Relaxed structures: Hf4ZrSSe9

In Hf4ZrSSe9, every Zr atom was replaced by Ti or V. Each began in the structure of Hf4ZrSSe9, and the atoms and the lattice relaxed within its symmetry.

Hf4ZrSSe9 (P3m1), relaxed in rVV10 (our DFT code):
{"group": "P3m1", "cell": {"a": 3.788, "c": 30.807}, "sites": [["Hf", "1b", "1/3", "2/3", 0.1997], ["Hf", "1b", "1/3", "2/3", 0.4011], ["Hf", "1b", "1/3", "2/3", 0.6025], ["Hf", "1b", "1/3", "2/3", 0.9982], ["S", "1a", 0, 0, 0.7507], ["Se", "1a", 0, 0, 0.148], ["Se", "1a", 0, 0, 0.3495], ["Se", "1a", 0, 0, 0.5509], ["Se", "1a", 0, 0, 0.9466], ["Se", "1c", "2/3", "1/3", 0.0498], ["Se", "1c", "2/3", "1/3", 0.2513], ["Se", "1c", "2/3", "1/3", 0.4527], ["Se", "1c", "2/3", "1/3", 0.6542], ["Se", "1c", "2/3", "1/3", 0.849], ["Zr", "1b", "1/3", "2/3", 0.7957]]}

Hf4ZrSSe9 (P3m1), relaxed in vdW-DF3-opt1 (Quantum ESPRESSO):
{"group": "P3m1", "cell": {"a": 3.721, "c": 30.485}, "sites": [["Hf", "1b", "1/3", "2/3", 0.1997], ["Hf", "1b", "1/3", "2/3", 0.401], ["Hf", "1b", "1/3", "2/3", 0.6026], ["Hf", "1b", "1/3", "2/3", 0.9981], ["S", "1a", 0, 0, 0.7505], ["Se", "1a", 0, 0, 0.1478], ["Se", "1a", 0, 0, 0.3492], ["Se", "1a", 0, 0, 0.5507], ["Se", "1a", 0, 0, 0.9462], ["Se", "1c", "2/3", "1/3", 0.0499], ["Se", "1c", "2/3", "1/3", 0.2516], ["Se", "1c", "2/3", "1/3", 0.4529], ["Se", "1c", "2/3", "1/3", 0.6544], ["Se", "1c", "2/3", "1/3", 0.8495], ["Zr", "1b", "1/3", "2/3", 0.796]]}

Hf4ZrSSe9 (P3m1), relaxed in r2SCAN+D3(BJ)-ATM (our DFT code):
{"group": "P3m1", "cell": {"a": 3.751, "c": 31.052}, "sites": [["Hf", "1b", "1/3", "2/3", 0.1997], ["Hf", "1b", "1/3", "2/3", 0.4011], ["Hf", "1b", "1/3", "2/3", 0.6025], ["Hf", "1b", "1/3", "2/3", 0.9982], ["S", "1a", 0, 0, 0.7517], ["Se", "1a", 0, 0, 0.1495], ["Se", "1a", 0, 0, 0.3509], ["Se", "1a", 0, 0, 0.5523], ["Se", "1a", 0, 0, 0.948], ["Se", "1c", "2/3", "1/3", 0.0484], ["Se", "1c", "2/3", "1/3", 0.2499], ["Se", "1c", "2/3", "1/3", 0.4513], ["Se", "1c", "2/3", "1/3", 0.6527], ["Se", "1c", "2/3", "1/3", 0.8478], ["Zr", "1b", "1/3", "2/3", 0.796]]}

Hf4ZrSSe9 (P3m1), relaxed in HSE06+D3(BJ) (our DFT code):
{"group": "P3m1", "cell": {"a": 3.698, "c": 29.723}, "sites": [["Hf", "1b", "1/3", "2/3", 0.1996], ["Hf", "1b", "1/3", "2/3", 0.4011], ["Hf", "1b", "1/3", "2/3", 0.6025], ["Hf", "1b", "1/3", "2/3", 0.9982], ["S", "1a", 0, 0, 0.7496], ["Se", "1a", 0, 0, 0.1466], ["Se", "1a", 0, 0, 0.3482], ["Se", "1a", 0, 0, 0.5495], ["Se", "1a", 0, 0, 0.9453], ["Se", "1c", "2/3", "1/3", 0.0511], ["Se", "1c", "2/3", "1/3", 0.2525], ["Se", "1c", "2/3", "1/3", 0.454], ["Se", "1c", "2/3", "1/3", 0.6554], ["Se", "1c", "2/3", "1/3", 0.8504], ["Zr", "1b", "1/3", "2/3", 0.7962]]}

Hf4TiSSe9 (P3m1), relaxed in vdW-DF3-opt1 (Quantum ESPRESSO):
{"group": "P3m1", "cell": {"a": 3.679, "c": 30.281}, "sites": [["Hf", "1b", "1/3", "2/3", 0.1987], ["Hf", "1b", "1/3", "2/3", 0.4026], ["Hf", "1b", "1/3", "2/3", 0.6059], ["Hf", "1b", "1/3", "2/3", 0.9946], ["S", "1a", 0, 0, 0.7545], ["Se", "1a", 0, 0, 0.1459], ["Se", "1a", 0, 0, 0.3498], ["Se", "1a", 0, 0, 0.5531], ["Se", "1a", 0, 0, 0.9418], ["Se", "1c", "2/3", "1/3", 0.0474], ["Se", "1c", "2/3", "1/3", 0.2515], ["Se", "1c", "2/3", "1/3", 0.4554], ["Se", "1c", "2/3", "1/3", 0.6587], ["Se", "1c", "2/3", "1/3", 0.8452], ["Ti", "1b", "1/3", "2/3", 0.7948]]}

Hf4TiSSe9 (P3m1), relaxed in r2SCAN+D3(BJ)-ATM (our DFT code):
{"group": "P3m1", "cell": {"a": 3.709, "c": 30.86}, "sites": [["Hf", "1b", "1/3", "2/3", 0.1986], ["Hf", "1b", "1/3", "2/3", 0.4023], ["Hf", "1b", "1/3", "2/3", 0.6059], ["Hf", "1b", "1/3", "2/3", 0.995], ["S", "1a", 0, 0, 0.7556], ["Se", "1a", 0, 0, 0.1475], ["Se", "1a", 0, 0, 0.3512], ["Se", "1a", 0, 0, 0.5548], ["Se", "1a", 0, 0, 0.9439], ["Se", "1c", "2/3", "1/3", 0.0461], ["Se", "1c", "2/3", "1/3", 0.2497], ["Se", "1c", "2/3", "1/3", 0.4533], ["Se", "1c", "2/3", "1/3", 0.657], ["Se", "1c", "2/3", "1/3", 0.8438], ["Ti", "1b", "1/3", "2/3", 0.7951]]}

Hf4TiSSe9 (P3m1), relaxed in HSE06+D3(BJ) (our DFT code):
{"group": "P3m1", "cell": {"a": 3.654, "c": 29.529}, "sites": [["Hf", "1b", "1/3", "2/3", 0.1986], ["Hf", "1b", "1/3", "2/3", 0.4022], ["Hf", "1b", "1/3", "2/3", 0.6058], ["Hf", "1b", "1/3", "2/3", 0.9949], ["S", "1a", 0, 0, 0.7539], ["Se", "1a", 0, 0, 0.1447], ["Se", "1a", 0, 0, 0.3483], ["Se", "1a", 0, 0, 0.552], ["Se", "1a", 0, 0, 0.941], ["Se", "1c", "2/3", "1/3", 0.0488], ["Se", "1c", "2/3", "1/3", 0.2525], ["Se", "1c", "2/3", "1/3", 0.4561], ["Se", "1c", "2/3", "1/3", 0.6597], ["Se", "1c", "2/3", "1/3", 0.846], ["Ti", "1b", "1/3", "2/3", 0.7954]]}

Hf4VSSe9 (P3m1), spin-polarized, relaxed in rVV10 (our DFT code):
{"group": "P3m1", "cell": {"a": 3.736, "c": 30.39}, "sites": [["Hf", "1b", "1/3", "2/3", 0.1977], ["Hf", "1b", "1/3", "2/3", 0.4031], ["Hf", "1b", "1/3", "2/3", 0.6084], ["Hf", "1b", "1/3", "2/3", 0.9926], ["S", "1a", 0, 0, 0.7566], ["Se", "1a", 0, 0, 0.1446], ["Se", "1a", 0, 0, 0.35], ["Se", "1a", 0, 0, 0.5552], ["Se", "1a", 0, 0, 0.9396], ["Se", "1c", "2/3", "1/3", 0.0457], ["Se", "1c", "2/3", "1/3", 0.2508], ["Se", "1c", "2/3", "1/3", 0.4561], ["Se", "1c", "2/3", "1/3", 0.6613], ["Se", "1c", "2/3", "1/3", 0.844], ["V", "1b", "1/3", "2/3", 0.7943]]}

Hf4VSSe9 (P3m1), spin-polarized, relaxed in r2SCAN+D3(BJ)-ATM (our DFT code):
{"group": "P3m1", "cell": {"a": 3.702, "c": 30.582}, "sites": [["Hf", "1b", "1/3", "2/3", 0.1976], ["Hf", "1b", "1/3", "2/3", 0.403], ["Hf", "1b", "1/3", "2/3", 0.6084], ["Hf", "1b", "1/3", "2/3", 0.9925], ["S", "1a", 0, 0, 0.7579], ["Se", "1a", 0, 0, 0.1459], ["Se", "1a", 0, 0, 0.3514], ["Se", "1a", 0, 0, 0.5567], ["Se", "1a", 0, 0, 0.9409], ["Se", "1c", "2/3", "1/3", 0.0441], ["Se", "1c", "2/3", "1/3", 0.2492], ["Se", "1c", "2/3", "1/3", 0.4546], ["Se", "1c", "2/3", "1/3", 0.66], ["Se", "1c", "2/3", "1/3", 0.8433], ["V", "1b", "1/3", "2/3", 0.7945]]}

Hf4VSSe9 (P3m1), spin-polarized, relaxed in HSE06+D3(BJ) (our DFT code):
{"group": "P3m1", "cell": {"a": 3.654, "c": 29.182}, "sites": [["Hf", "1b", "1/3", "2/3", 0.1974], ["Hf", "1b", "1/3", "2/3", 0.4031], ["Hf", "1b", "1/3", "2/3", 0.6087], ["Hf", "1b", "1/3", "2/3", 0.9921], ["S", "1a", 0, 0, 0.7561], ["Se", "1a", 0, 0, 0.1429], ["Se", "1a", 0, 0, 0.3485], ["Se", "1a", 0, 0, 0.554], ["Se", "1a", 0, 0, 0.9375], ["Se", "1c", "2/3", "1/3", 0.0465], ["Se", "1c", "2/3", "1/3", 0.2519], ["Se", "1c", "2/3", "1/3", 0.4576], ["Se", "1c", "2/3", "1/3", 0.6631], ["Se", "1c", "2/3", "1/3", 0.8456], ["V", "1b", "1/3", "2/3", 0.7951]]}

Hf4VSSe9 (P3m1), held on the lattice of Hf4ZrSSe9, spin-polarized, relaxed in r2SCAN+D3(BJ) (our DFT code):
{"group": "P3m1", "cell": {"a": 3.748, "c": 30.83}, "sites": [["Hf", "1b", "1/3", "2/3", 0.1972], ["Hf", "1b", "1/3", "2/3", 0.4032], ["Hf", "1b", "1/3", "2/3", 0.609], ["Hf", "1b", "1/3", "2/3", 0.9917], ["S", "1a", 0, 0, 0.7595], ["Se", "1a", 0, 0, 0.1465], ["Se", "1a", 0, 0, 0.3525], ["Se", "1a", 0, 0, 0.5583], ["Se", "1a", 0, 0, 0.9411], ["Se", "1c", "2/3", "1/3", 0.0424], ["Se", "1c", "2/3", "1/3", 0.2479], ["Se", "1c", "2/3", "1/3", 0.4538], ["Se", "1c", "2/3", "1/3", 0.6596], ["Se", "1c", "2/3", "1/3", 0.8426], ["V", "1b", "1/3", "2/3", 0.7946]]}

Hf4VSSe9 (P3m1), held on the lattice of Hf4ZrSSe9, spin-polarized, relaxed in rVV10 (our DFT code):
{"group": "P3m1", "cell": {"a": 3.789, "c": 30.797}, "sites": [["Hf", "1b", "1/3", "2/3", 0.1974], ["Hf", "1b", "1/3", "2/3", 0.4032], ["Hf", "1b", "1/3", "2/3", 0.6088], ["Hf", "1b", "1/3", "2/3", 0.992], ["S", "1a", 0, 0, 0.7586], ["Se", "1a", 0, 0, 0.1456], ["Se", "1a", 0, 0, 0.3513], ["Se", "1a", 0, 0, 0.557], ["Se", "1a", 0, 0, 0.9403], ["Se", "1c", "2/3", "1/3", 0.0439], ["Se", "1c", "2/3", "1/3", 0.2492], ["Se", "1c", "2/3", "1/3", 0.4549], ["Se", "1c", "2/3", "1/3", 0.6605], ["Se", "1c", "2/3", "1/3", 0.8431], ["V", "1b", "1/3", "2/3", 0.7943]]}

Hf4VSSe9 (P3m1), held on the lattice of Hf4ZrSSe9, spin-polarized, relaxed in r2SCAN+D3(BJ)-ATM (our DFT code):
{"group": "P3m1", "cell": {"a": 3.752, "c": 31.047}, "sites": [["Hf", "1b", "1/3", "2/3", 0.1971], ["Hf", "1b", "1/3", "2/3", 0.4033], ["Hf", "1b", "1/3", "2/3", 0.6092], ["Hf", "1b", "1/3", "2/3", 0.9915], ["S", "1a", 0, 0, 0.7599], ["Se", "1a", 0, 0, 0.1468], ["Se", "1a", 0, 0, 0.353], ["Se", "1a", 0, 0, 0.5589], ["Se", "1a", 0, 0, 0.9412], ["Se", "1c", "2/3", "1/3", 0.0418], ["Se", "1c", "2/3", "1/3", 0.2474], ["Se", "1c", "2/3", "1/3", 0.4535], ["Se", "1c", "2/3", "1/3", 0.6594], ["Se", "1c", "2/3", "1/3", 0.8424], ["V", "1b", "1/3", "2/3", 0.7947]]}

Hf4VSSe9 (P3m1), held on the lattice of Hf4ZrSSe9, spin-polarized, relaxed in HSE06+D3(BJ) (our DFT code):
{"group": "P3m1", "cell": {"a": 3.699, "c": 29.715}, "sites": [["Hf", "1b", "1/3", "2/3", 0.1972], ["Hf", "1b", "1/3", "2/3", 0.4033], ["Hf", "1b", "1/3", "2/3", 0.6091], ["Hf", "1b", "1/3", "2/3", 0.9916], ["S", "1a", 0, 0, 0.7575], ["Se", "1a", 0, 0, 0.1441], ["Se", "1a", 0, 0, 0.3501], ["Se", "1a", 0, 0, 0.5559], ["Se", "1a", 0, 0, 0.9384], ["Se", "1c", "2/3", "1/3", 0.0447], ["Se", "1c", "2/3", "1/3", 0.2503], ["Se", "1c", "2/3", "1/3", 0.4563], ["Se", "1c", "2/3", "1/3", 0.6621], ["Se", "1c", "2/3", "1/3", 0.8443], ["V", "1b", "1/3", "2/3", 0.7951]]}
